Relaxed structures: Sn6SiO8

In Sn6SiO8, one Sn atom in 12 was replaced by Na or Ru. All runs used one cell of 30 atoms, in which the atoms and the lattice relaxed.

Na substituting for Sn in Sn6SiO8 (I-4m2), 1 in 12, spin-polarized, relaxed in r2SCAN (VASP):
{"group": "Pmm2", "cell": {"a": 7.271, "b": 7.338, "c": 10.075}, "sites": [["Na", "1a", 0, 0, 0.257], ["O", "2e", 0.2359, 0, 0.1154], ["O", "2e", 0.3137, 0, 0.8377], ["O", "2f", 0.1862, 0.5, 0.3384], ["O", "2f", 0.2901, 0.5, 0.6029], ["O", "2g", 0, 0.2036, 0.8998], ["O", "2g", 0, 0.3157, 0.1536], ["O", "2h", 0.5, 0.1847, 0.6509], ["O", "2h", 0.5, 0.294, 0.3881], ["Si", "1b", 0, 0.5, 0.2451], ["Si", "1c", 0.5, 0, 0.7461], ["Sn", "1a", 0, 0, 0.7567], ["Sn", "1d", 0.5, 0.5, 0.2465], ["Sn", "1d", 0.5, 0.5, 0.7443], ["Sn", "4i", 0.2391, 0.2345, 0.0129], ["Sn", "4i", 0.2585, 0.2589, 0.4949]]}

Na substituting for Sn in Sn6SiO8 (I-4m2), 1 in 12, spin-polarized, relaxed in PBEsol (VASP):
{"group": "Pmm2", "cell": {"a": 7.191, "b": 7.24, "c": 10.158}, "sites": [["Na", "1a", 0, 0, 0.2502], ["O", "2e", 0.2437, 0, 0.1128], ["O", "2e", 0.3117, 0, 0.8386], ["O", "2f", 0.1874, 0.5, 0.3397], ["O", "2f", 0.2841, 0.5, 0.6051], ["O", "2g", 0, 0.209, 0.898], ["O", "2g", 0, 0.3132, 0.1527], ["O", "2h", 0.5, 0.1867, 0.6514], ["O", "2h", 0.5, 0.2882, 0.3899], ["Si", "1b", 0, 0.5, 0.2449], ["Si", "1c", 0.5, 0, 0.7465], ["Sn", "1a", 0, 0, 0.7566], ["Sn", "1d", 0.5, 0.5, 0.2503], ["Sn", "1d", 0.5, 0.5, 0.7444], ["Sn", "4i", 0.2428, 0.2381, 0.0107], ["Sn", "4i", 0.2552, 0.256, 0.4969]]}

Ru substituting for Sn in Sn6SiO8 (I-4m2), 1 in 12, relaxed in r2SCAN (VASP):
{"group": "Pmm2", "cell": {"a": 7.156, "b": 7.353, "c": 10.277}, "sites": [["O", "2e", 0.2061, 0, 0.0985], ["O", "2e", 0.308, 0, 0.8359], ["O", "2f", 0.1862, 0.5, 0.3419], ["O", "2f", 0.2879, 0.5, 0.6057], ["O", "2g", 0, 0.2264, 0.8876], ["O", "2g", 0, 0.3163, 0.1553], ["O", "2h", 0.5, 0.1849, 0.6551], ["O", "2h", 0.5, 0.2902, 0.3976], ["Ru", "1a", 0, 0, 0.7927], ["Si", "1b", 0, 0.5, 0.2486], ["Si", "1c", 0.5, 0, 0.7454], ["Sn", "1a", 0, 0, 0.242], ["Sn", "1d", 0.5, 0.5, 0.2612], ["Sn", "1d", 0.5, 0.5, 0.7431], ["Sn", "4i", 0.247, 0.2439, 0.999], ["Sn", "4i", 0.2536, 0.2561, 0.504]]}

Ru substituting for Sn in Sn6SiO8 (I-4m2), 1 in 12, relaxed in PBEsol (VASP):
{"group": "Pmm2", "cell": {"a": 7.074, "b": 7.301, "c": 10.229}, "sites": [["O", "2e", 0.2121, 0, 0.1012], ["O", "2e", 0.3049, 0, 0.8372], ["O", "2f", 0.1881, 0.5, 0.3418], ["O", "2f", 0.2823, 0.5, 0.6068], ["O", "2g", 0, 0.2283, 0.8843], ["O", "2g", 0, 0.3145, 0.1531], ["O", "2h", 0.5, 0.1868, 0.6546], ["O", "2h", 0.5, 0.2854, 0.3948], ["Ru", "1a", 0, 0, 0.7971], ["Si", "1b", 0, 0.5, 0.2475], ["Si", "1c", 0.5, 0, 0.7454], ["Sn", "1a", 0, 0, 0.2446], ["Sn", "1d", 0.5, 0.5, 0.2597], ["Sn", "1d", 0.5, 0.5, 0.7432], ["Sn", "4i", 0.2502, 0.2534, 0.5034], ["Sn", "4i", 0.2514, 0.2462, 0.0003]]}
